Relaxed structures: TaMo3S5Te3

One point defect at a time was put into TaMo3S5Te3: S vacancy (site 4 of 5); Ta-on-Te antisite (site 1 of 3). The perfect cell has 24 atoms. Its lattice was held, and the atoms relaxed.

A neutral S vacancy (site 4 of 5) in TaMo3S5Te3 (Pm), 24-atom cell, relaxed in PBE+D3(BJ) (VASP):
23
Lattice="-6.4289 0 0 -3.2144 5.7329 0.0004 3.2144 0.0726 -13.0404" pbc="T T T"
S -3.214 1.029 -11.327
S 0 1.03 -11.322
S -4.825 3.885 -11.32
S -1.604 3.885 -11.32
Mo -4.822 1.989 -9.789
Mo -1.607 1.989 -9.789
Mo -6.429 4.855 -9.797
Mo -3.214 4.854 -9.798
S -3.214 1.017 -8.268
S 0 1.017 -8.264
S -4.822 3.9 -8.261
S -1.607 3.9 -8.261
Te -4.815 2.008 -5.304
Te -1.613 2.008 -5.304
S -3.214 4.746 -4.806
Ta -3.214 0.644 -3.351
Ta 0 0.906 -3.349
Mo -4.907 3.935 -3.298
Mo -1.522 3.935 -3.298
Te -4.781 1.932 -1.438
Te -1.648 1.932 -1.438
Te -3.214 4.766 -1.357
Te -6.429 4.744 -1.18

A neutral Ta-on-Te antisite (site 1 of 3) in TaMo3S5Te3 (Pm), 24-atom cell, relaxed in PBE+D3(BJ) (VASP):
24
Lattice="-6.4289 0 0 -3.2144 5.7329 0.0004 3.2144 0.0726 -13.0404" pbc="T T T"
S -3.225 0.862 -11.182
S -0.024 0.862 -11.182
S -4.839 3.722 -11.158
S -1.624 3.748 -11.179
Mo -4.839 1.807 -9.656
Mo -1.625 1.84 -9.652
Mo -6.444 4.695 -9.64
Mo -3.234 4.695 -9.641
S -3.234 0.862 -8.128
S -0.015 0.861 -8.129
S -4.838 3.667 -8.056
S -1.625 3.757 -8.138
Te -1.619 2.055 -5.47
Ta -4.83 2.795 -5.455
S -6.425 4.795 -4.997
S -3.242 4.795 -4.999
Ta -3.316 1.011 -3.494
Ta 0.081 1.011 -3.495
Mo -1.619 3.967 -3.44
Mo -4.833 4.008 -3.297
Te -1.618 2.037 -1.566
Te -4.833 2.072 -1.416
Te -6.486 4.93 -1.375
Te -3.182 4.931 -1.376
